Relaxed structures: Cu3Zn

In Cu3Zn, a fraction x of the Cu atoms was replaced by Au. Every composition used one cell of 12 atoms with 9 of these sites, and the atoms and the lattice relaxed.

Cu3Zn (P-6m2), relaxed in PBE (Quantum ESPRESSO):
{"group": "P-6m2", "cell": {"a": 2.612, "c": 8.412}, "sites": [["Cu", "1d", "1/3", "2/3", 0.5], ["Cu", "2i", "2/3", "1/3", 0.2544], ["Zn", "1c", "1/3", "2/3", 0]]}

Au3Zn (P-6m2), relaxed in PBE (Quantum ESPRESSO):
{"group": "P-6m2", "cell": {"a": 2.955, "c": 9.086}, "sites": [["Au", "1d", "1/3", "2/3", 0.5], ["Au", "2i", "2/3", "1/3", 0.2317], ["Zn", "1c", "1/3", "2/3", 0]]}
